Computed properties of SnGeTi2O6 (Pm)

SnGeTi2O6 was built from SnTiO3 (P21/m) by replacing 50% of the Sn by Ge in an ordered pattern.

Method
Structure relaxed by r2SCAN+rVV10 in our DFT code. Also run on that structure: the hybrid HSE06 (VASP). Relaxed separately: rVV10 (our DFT code).

Computing times, on virtual CPUs of a shared AMD EPYC server
Method | k-points | One run
r2SCAN+rVV10 (our DFT code) | 5×7×4 | 74 s on 1 CPU
r2SCAN+rVV10 (VASP) | 5×7×4 | not given
rVV10 (our DFT code) | 5×7×4 | 52 s on 1 CPU
HLE17 (VASP) | 5×7×4 | not given
r2SCAN+rVV10 (VASP, second run) | 5×7×4 | not given
HSE03 (our DFT code) | 3×4×3 | 76 s on 1 CPU
HSE06 (VASP) | 3×4×3 | not given
HSE06+BSE (VASP) | 6×9×5 | not given
One run is the wall time to compute the 10-atom cell from scratch, at fixed geometry with those k-points, plus any analysis of its bands, orbitals and charges, which differs between methods. The time of a method with +BSE in its name includes its semilocal bands and screening, but not the run whose gap it borrows.

A machine-learned potential finds that this structure, once disturbed, distorts and gains at least 12 meV per atom.

Structure
{"space_group": "Pm (No. 6)", "abc_angstrom": [6.182, 3.583, 6.74], "angles": [90, 112.91, 90], "sites": [["O", "1b", 0.0701, 0.5, 0.9148], ["O", "1a", 0.9347, 0, 0.0917], ["O", "1b", 0.3035, 0.5, 0.4032], ["O", "1a", 0.7039, 0, 0.6119], ["O", "1b", 0.8003, 0.5, 0.3204], ["O", "1a", 0.2061, 0, 0.6766], ["Ti", "1b", 0.0128, 0.5, 0.1935], ["Ti", "1a", 0.9931, 0, 0.8085], ["Ge", "1b", 0.4002, 0.5, 0.7021], ["Sn", "1a", 0.5752, 0, 0.2772]]}

Properties
Method | Band gap (eV) | Formation energy (eV/atom) | Volume per atom (Å³) | Harmonic-mean hole mass (m_e)
r2SCAN+rVV10 | 2.45 | −2.483 | 13.75 | 1.76
HSE06 | 3.31 | n/a | n/a | n/a
rVV10 | 2.40 | −2.459 | 14.51 | 2.51

In r2SCAN+rVV10 the gap is indirect; the valence edge is mainly O p and Sn s; the conduction edge is mainly Ti d. Excitons were added by the Bethe-Salpeter equation (HSE06+BSE, in VASP), on r2SCAN bands moved rigidly to the gap of HSE06. In tests, such excitons' binding energies lay 10 to 90% above those of published calculations. The ions are held still. In a polar crystal their screening weakens the real binding, at times severalfold if it is well under 1 eV. The equation's k-mesh and limited bands can put its refractive index 5% off, or 10% near the absorption edge. HSE06's gap is often 1 to 3 eV too narrow in a wide-gap crystal, and about 1 eV in a thin film, which puts the excitons too low by as much, and an index up to 15% too high. In HSE06+BSE, the lowest direct exciton's binding energy is 0.64 eV, the lowest bright exciton's energy is 2.88 eV and the mean refractive index at 589 nm is 2.48. The binding energy counts from the smallest direct gap, and that exciton is bright.

Stability
At 0 K, r2SCAN+rVV10 finds it unstable, with imaginary vibration at the zone centre (down to 119i cm⁻¹).